Relaxed structures: Rh

The outermost plane of Rh on both faces of a (001) film of Rh was replaced by Ni, Ru or Pt. The film has 5 atoms in its cell. They relaxed, at the in-plane lattice that an earlier step gave it.

A (001) film of Rh, about 9 Å thick, relaxed in PBEsol (GPAW):
5
Lattice="2.6805 0 0 0 2.6805 0 0 0 20.5578" pbc="T T F"
Rh 1.34 1.34 6.559
Rh 0 0 8.369
Rh 1.34 1.34 10.279
Rh 0 0 12.189
Rh 1.34 1.34 13.999

A (001) film of Rh, about 9 Å thick, with Ni for the outermost Rh, spin-polarized, relaxed in PBEsol (GPAW):
5
Lattice="2.6805 0 0 0 2.6805 0 0 0 20.4406" pbc="T T F"
Ni 1.34 1.34 6.687
Rh 0 0 8.318
Rh 1.34 1.34 10.22
Rh 0 0 12.122
Ni 1.34 1.34 13.753

A (001) film of Rh, about 9 Å thick, with Ru for the outermost Rh, relaxed in PBEsol (GPAW):
5
Lattice="2.6805 0 0 0 2.6805 0 0 0 20.4406" pbc="T T F"
Ru 1.34 1.34 6.506
Rh 0 0 8.277
Rh 1.34 1.34 10.22
Rh 0 0 12.164
Ru 1.34 1.34 13.935

A (001) film of Rh, about 9 Å thick, with Pt for the outermost Rh, relaxed in PBEsol (GPAW):
5
Lattice="2.6805 0 0 0 2.6805 0 0 0 20.4406" pbc="T T F"
Pt 1.34 1.34 6.416
Rh 0 0 8.341
Rh 1.34 1.34 10.22
Rh 0 0 12.1
Pt 1.34 1.34 14.024
